Relaxed structures: ZnTe

Films of ZnTe with (010) faces were cut to different thicknesses. Each has the bulk's composition, and bare surfaces. The in-plane lattice was held at the bulk's, and all atoms relaxed.

ZnTe (Pmmn), relaxed in HSE06 (VASP):
{"group": "Pmmn", "origin": 2, "cell": {"a": 4.335, "b": 13.353, "c": 6.524}, "sites": [["Te", "2b", 0.25, 0.75, 0.1544], ["Te", "4e", 0.25, 0.0958, 0.3362], ["Zn", "2a", 0.25, 0.25, 0.076], ["Zn", "4e", 0.25, 0.6059, 0.4293]]}

ZnTe (Pmmn), relaxed in BEEF-vdW (VASP):
{"group": "Pmmn", "origin": 2, "cell": {"a": 4.389, "b": 13.744, "c": 6.507}, "sites": [["Te", "2b", 0.25, 0.75, 0.1618], ["Te", "4e", 0.25, 0.0916, 0.3222], ["Zn", "2a", 0.25, 0.25, 0.0749], ["Zn", "4e", 0.25, 0.609, 0.4418]]}

The (010) surface of ZnTe (Pmmn), 6.6 Å film, relaxed in HSE06 (VASP):
6
Lattice="6.5363 0 0 0 4.3394 0 0 0 17.0692" pbc="T T F"
Te 4.305 0 6.296
Zn 3.002 2.17 6.915
Zn 5.789 0 8.535
Te 0.903 2.17 8.535
Zn 3.002 2.17 10.154
Te 4.305 0 10.774

The (010) surface of ZnTe (Pmmn), 6.6 Å film, relaxed in PBEsol (GPAW):
6
Lattice="6.4469 0 0 0 4.277 0 0 0 17.0692" pbc="T T F"
Te 4.254 0 6.315
Zn 2.972 2.139 6.977
Zn 5.697 0 8.535
Te 0.868 2.139 8.535
Zn 2.972 2.139 10.092
Te 4.254 0 10.755

The (010) surface of ZnTe (Pmmn), 6.6 Å film, relaxed in r2SCAN (VASP):
6
Lattice="6.4281 0 0 0 4.3113 0 0 0 17.0692" pbc="T T F"
Te 4.243 0 6.282
Zn 2.961 2.156 6.936
Zn 5.671 0 8.535
Te 0.876 2.156 8.535
Zn 2.961 2.156 10.133
Te 4.243 0 10.787

The (010) surface of ZnTe (Pmmn), 6.6 Å film, relaxed in BEEF-vdW (VASP):
6
Lattice="6.474 0 0 0 4.387 0 0 0 17.0692" pbc="T T F"
Te 4.293 0 6.209
Zn 2.965 2.194 6.845
Zn 5.699 0 8.535
Te 0.89 2.194 8.535
Zn 2.965 2.194 10.224
Te 4.293 0 10.86

The (010) surface of ZnTe (Pmmn), 13.2 Å film, relaxed in HSE06 (VASP):
12
Lattice="6.5363 0 0 0 4.3394 0 0 0 23.6537" pbc="T T F"
Te 4.368 0 6.249
Zn 3.118 2.17 6.956
Zn 5.963 0 8.369
Te 0.981 2.17 8.484
Te 4.308 0 10.509
Zn 2.743 2.17 10.467
Te 2.228 2.17 13.145
Zn 3.794 0 13.186
Te 5.556 0 15.17
Zn 0.574 2.17 15.285
Zn 3.418 0 16.698
Te 2.168 2.17 17.405

The (010) surface of ZnTe (Pmmn), 13.2 Å film, relaxed in BEEF-vdW (VASP):
12
Lattice="6.474 0 0 0 4.387 0 0 0 23.6537" pbc="T T F"
Te 4.475 0 6.055
Zn 3.187 2.194 6.757
Zn 5.984 0 8.277
Te 1.094 2.194 8.388
Zn 2.895 2.194 10.382
Te 4.445 0 10.566
Te 2.029 2.194 13.088
Zn 3.579 0 13.272
Te 5.38 0 15.265
Zn 0.49 2.194 15.377
Zn 3.287 0 16.896
Te 1.999 2.194 17.599

The (010) surface of ZnTe (Pmmn), 19.8 Å film, relaxed in HSE06 (VASP):
18
Lattice="6.5363 0 0 0 4.3394 0 0 0 30.2382" pbc="T T F"
Te 4.341 0 6.181
Zn 3.089 2.17 6.885
Zn 5.926 0 8.308
Te 0.952 2.17 8.413
Zn 2.73 2.17 10.38
Te 4.29 0 10.461
Te 2.197 2.17 13.067
Zn 3.738 0 13.165
Te 5.514 0 15.119
Zn 0.485 2.17 15.119
Zn 3.738 0 17.074
Te 2.197 2.17 17.171
Te 4.29 0 19.777
Zn 2.73 2.17 19.858
Te 0.952 2.17 21.826
Zn 5.926 0 21.93
Zn 3.089 2.17 23.353
Te 4.341 0 24.057

The (010) surface of ZnTe (Pmmn), 19.8 Å film, relaxed in PBEsol (GPAW):
18
Lattice="6.4469 0 0 0 4.277 0 0 0 30.2382" pbc="T T F"
Te 4.292 0 6.316
Zn 3.061 2.139 7.05
Zn 5.843 0 8.425
Te 0.929 2.139 8.523
Zn 2.695 2.139 10.447
Te 4.24 0 10.548
Te 2.155 2.139 13.097
Zn 3.68 0 13.206
Te 5.437 0 15.119
Zn 0.471 2.139 15.119
Zn 3.68 0 17.032
Te 2.155 2.139 17.141
Te 4.24 0 19.691
Zn 2.695 2.139 19.792
Te 0.929 2.139 21.715
Zn 5.843 0 21.813
Zn 3.061 2.139 23.188
Te 4.292 0 23.923

The (010) surface of ZnTe (Pmmn), 19.8 Å film, relaxed in r2SCAN (VASP):
18
Lattice="6.4281 0 0 0 4.3113 0 0 0 30.2382" pbc="T T F"
Te 4.332 0 6.17
Zn 3.089 2.156 6.881
Zn 5.862 0 8.319
Te 0.986 2.156 8.416
Zn 2.757 2.156 10.368
Te 4.299 0 10.512
Te 2.03 2.156 13.027
Zn 3.554 0 13.18
Te 5.318 0 15.119
Zn 0.384 2.156 15.119
Zn 3.554 0 17.058
Te 2.03 2.156 17.212
Te 4.299 0 19.726
Zn 2.757 2.156 19.87
Te 0.986 2.156 21.822
Zn 5.862 0 21.919
Zn 3.089 2.156 23.357
Te 4.332 0 24.068

The (010) surface of ZnTe (Pmmn), 19.8 Å film, relaxed in BEEF-vdW (VASP):
18
Lattice="6.474 0 0 0 4.387 0 0 0 30.2382" pbc="T T F"
Te 4.387 0 5.903
Zn 3.098 2.194 6.603
Zn 5.892 0 8.13
Te 1.006 2.194 8.234
Zn 2.823 2.194 10.206
Te 4.369 0 10.414
Te 2 2.194 12.933
Zn 3.535 0 13.153
Te 5.334 0 15.119
Zn 0.392 2.194 15.119
Zn 3.535 0 17.085
Te 2 2.194 17.305
Te 4.369 0 19.824
Zn 2.823 2.194 20.032
Te 1.006 2.194 22.005
Zn 5.892 0 22.109
Zn 3.098 2.194 23.635
Te 4.387 0 24.336
